Trigonal In6AlP4As3 from first principles

The starting structure is that of InP (F-43m), with 3/7 of the P replaced by As and 1/7 of the In replaced by Al in one ordered arrangement.

The geometry is from PBEsol (VASP, 450 eV cutoff) under symmetry constraints. Single-point runs followed with r2SCAN (VASP). Values from the machine-learned potential PET-OMat-S follow a separate relaxation.

Computing times, on virtual CPUs of a shared server
Method | k-points | One run
PBEsol (VASP) | 7×7×7 | 2.7 min on 6 CPUs
r2SCAN (VASP) | 7×7×7 | 19 min on 8 CPUs
PET-OMat-S | n/a | under 1 s on 1 CPU
One run is the wall time to compute the 14-atom cell from scratch, at fixed geometry with those k-points, plus any analysis of its bands, orbitals and charges, which differs between methods.

The formation energy's elemental references include orthorhombic P.

Trigonal, R3m (No. 160, hexagonal axes), with a = 4.177 Å, c = 71.740 Å
Al 3a (0, 0, 0.7146)
P 3a (0, 0, 0.2513), 3a (0, 0, 0.1044), 3a (0, 0, 0.3902), 3a (0, 0, 0.6816)
As 3a (0, 0, 0.9667), 3a (0, 0, 0.5363), 3a (0, 0, 0.8198)
In 3a (0, 0, 0.0033), 3a (0, 0, 0.2868), 3a (0, 0, 0.5730), 3a (0, 0, 0.8563), 3a (0, 0, 0.1398), 3a (0, 0, 0.4259)

Al has 4 P at 2.36 to 2.50 Å.

At 0 K, PET-OMat-S finds no imaginary vibration in a supercell of 56 atoms.

Property | Method and value
Band gap (eV) | PBEsol gives 0.17, r2SCAN gives 0.70
Formation energy (eV/atom) | PBEsol gives −0.226, PET-OMat-S gives −0.259
Volume per atom (Å³) | PBEsol gives 25.81, PET-OMat-S gives 26.90
Bulk modulus (GPa) | PET-OMat-S gives 56
Harmonic-mean electron mass (m_e) | r2SCAN gives 0.064
Harmonic-mean hole mass (m_e) | r2SCAN gives 0.16

The PBEsol gap is so narrow that the bands may be crossed or inverted.